Sn3Ge2Si (Imm2)

The starting structure is that of Ge (Fd-3m), with 1/2 of the Ge replaced by Sn and 1/6 of the Ge replaced by Si in one ordered arrangement.

How was it computed?
GPAW relaxed the cell in PBEsol, with GPAW's PBE PAW data sets, plane waves to 550 eV, Gaussian smearing of 0.1 eV. A copy was also relaxed with the machine-learned potential PET-OMat-S.

Computing times, on virtual CPUs of a shared server
Method | k-points | One run
PBEsol (GPAW) | 9×9×9 | 3.5 min on 6 CPUs
revTPSS (VASP) | 9×9×9 | not given
PET-OMat-S | n/a | under 1 s on 1 CPU
One run is the wall time to compute the 6-atom cell from scratch, at fixed geometry with those k-points, plus any analysis of its bands, orbitals and charges, which differs between methods.

Where are the atoms?
The crystal is orthorhombic (Imm2). Its primitive cell in POSCAR format:
Sn3Ge2Si
1.0
-4.2903 0 0
0 0 -6.0806
2.1452 -6.3919 -3.0403
Si Ge Sn
1 2 3
Direct
0.5 0.7288 0
0.3419 0.6715 0.6838
0.6581 0.3553 0.3162
0.172 0.0894 0.344
0 0.9716 0
0.828 0.4334 0.656

What does the calculation predict?
Property | Method and value
Formation energy (eV/atom) | PBEsol gives 0.046, PET-OMat-S gives 0.057
Volume per atom (Å³) | PBEsol gives 27.79, PET-OMat-S gives 29.07
Bulk modulus (GPa) | PET-OMat-S gives 47

It has no band gap in PBEsol.

What is known of its stability?
At 0 K, PET-OMat-S finds no imaginary vibration in a supercell of 24 atoms. In PBEsol it is unstable against its elements.